Relaxed structures: HfMoSn2Se8

Biaxial strain was applied to HfMoSn2Se8 in the (010) plane. Positive strain is tensile. Indices refer to the conventional cell of the ordered crystal (C2/m). The atoms and the rest of the lattice relaxed, so that the only stress is the imposed one.

HfMoSn2Se8 (C2/m), spin-polarized, relaxed in rev-vdW-DF2 (VASP):
{"group": "C2/m", "cell": {"a": 11.839, "b": 7.386, "c": 8.97, "beta": 130.83}, "sites": [["Hf", "2c", 0, 0, 0.5], ["Mo", "2d", 0, 0.5, 0.5], ["Se", "4i", 0.0199, 0, 0.8137], ["Se", "4i", 0.0252, 0.5, 0.8062], ["Se", "8j", 0.2072, 0.2604, 0.654], ["Sn", "4e", 0.25, 0.25, 0]]}

HfMoSn2Se8 (C2/m), -0.75% biaxial strain in the (010) plane, spin-polarized, relaxed in r2SCAN+rVV10 (VASP):
{"group": "C2/m", "cell": {"a": 12.004, "b": 7.456, "c": 8.911, "beta": 131.71}, "sites": [["Hf", "2d", 0, 0.5, 0.5], ["Mo", "2c", 0, 0, 0.5], ["Se", "4i", 0.208, 0, 0.18], ["Se", "4i", 0.2161, 0.5, 0.1825], ["Se", "8j", 0.0471, 0.2425, 0.3394], ["Sn", "4e", 0.25, 0.25, 0]]}

HfMoSn2Se8 (C2/m), -0.75% biaxial strain in the (010) plane, spin-polarized, relaxed in rev-vdW-DF2 (VASP):
{"group": "C2/m", "cell": {"a": 11.755, "b": 7.416, "c": 8.911, "beta": 130.9}, "sites": [["Hf", "2c", 0, 0, 0.5], ["Mo", "2d", 0, 0.5, 0.5], ["Se", "4i", 0.0192, 0, 0.8143], ["Se", "4i", 0.0246, 0.5, 0.8071], ["Se", "8j", 0.208, 0.2605, 0.6538], ["Sn", "4e", 0.25, 0.25, 0]]}

HfMoSn2Se8 (C2/m), -1.5% biaxial strain in the (010) plane, spin-polarized, relaxed in r2SCAN+rVV10 (VASP):
{"group": "C2/m", "cell": {"a": 11.913, "b": 7.484, "c": 8.843, "beta": 131.71}, "sites": [["Hf", "2d", 0, 0.5, 0.5], ["Mo", "2c", 0, 0, 0.5], ["Se", "4i", 0.2066, 0, 0.1793], ["Se", "4i", 0.2145, 0.5, 0.1814], ["Se", "8j", 0.0484, 0.2425, 0.34], ["Sn", "4e", 0.25, 0.25, 0]]}

HfMoSn2Se8 (C2/m), -1.5% biaxial strain in the (010) plane, spin-polarized, relaxed in rev-vdW-DF2 (VASP):
{"group": "C2/m", "cell": {"a": 11.666, "b": 7.446, "c": 8.844, "beta": 130.9}, "sites": [["Hf", "2c", 0, 0, 0.5], ["Mo", "2d", 0, 0.5, 0.5], ["Se", "4i", 0.0186, 0, 0.8152], ["Se", "4i", 0.0241, 0.5, 0.8083], ["Se", "8j", 0.2087, 0.2607, 0.6532], ["Sn", "4e", 0.25, 0.25, 0]]}

HfMoSn2Se8 (C2/m), -2.25% biaxial strain in the (010) plane, spin-polarized, relaxed in r2SCAN+rVV10 (VASP):
{"group": "C2/m", "cell": {"a": 11.822, "b": 7.512, "c": 8.776, "beta": 131.71}, "sites": [["Hf", "2d", 0, 0.5, 0.5], ["Mo", "2c", 0, 0, 0.5], ["Se", "4i", 0.2052, 0, 0.1786], ["Se", "4i", 0.2128, 0.5, 0.1803], ["Se", "8j", 0.0498, 0.2424, 0.3407], ["Sn", "4e", 0.25, 0.25, 0]]}

HfMoSn2Se8 (C2/m), -2.25% biaxial strain in the (010) plane, spin-polarized, relaxed in rev-vdW-DF2 (VASP):
{"group": "C2/m", "cell": {"a": 11.577, "b": 7.477, "c": 8.777, "beta": 130.9}, "sites": [["Hf", "2c", 0, 0, 0.5], ["Mo", "2d", 0, 0.5, 0.5], ["Se", "4i", 0.0179, 0, 0.816], ["Se", "4i", 0.0235, 0.5, 0.8092], ["Se", "8j", 0.2094, 0.261, 0.6527], ["Sn", "4e", 0.25, 0.25, 0]]}

HfMoSn2Se8 (C2/m), -2.25% biaxial strain in the (010) plane, other dimensions held, spin-polarized, relaxed in r2SCAN+rVV10 (VASP):
{"group": "C2/m", "cell": {"a": 11.822, "b": 7.428, "c": 8.776, "beta": 131.71}, "sites": [["Hf", "2d", 0, 0.5, 0.5], ["Mo", "2c", 0, 0, 0.5], ["Se", "4i", 0.2049, 0, 0.179], ["Se", "4i", 0.2127, 0.5, 0.1812], ["Se", "8j", 0.0501, 0.2426, 0.3399], ["Sn", "4e", 0.25, 0.25, 0]]}

HfMoSn2Se8 (C2/m), -2.25% biaxial strain in the (010) plane, other dimensions held, spin-polarized, relaxed in rev-vdW-DF2 (VASP):
{"group": "C2/m", "cell": {"a": 11.577, "b": 7.387, "c": 8.777, "beta": 130.9}, "sites": [["Hf", "2c", 0, 0, 0.5], ["Mo", "2d", 0, 0.5, 0.5], ["Se", "4i", 0.0171, 0, 0.8156], ["Se", "4i", 0.0225, 0.5, 0.8086], ["Se", "8j", 0.2107, 0.2606, 0.6537], ["Sn", "4e", 0.25, 0.25, 0]]}
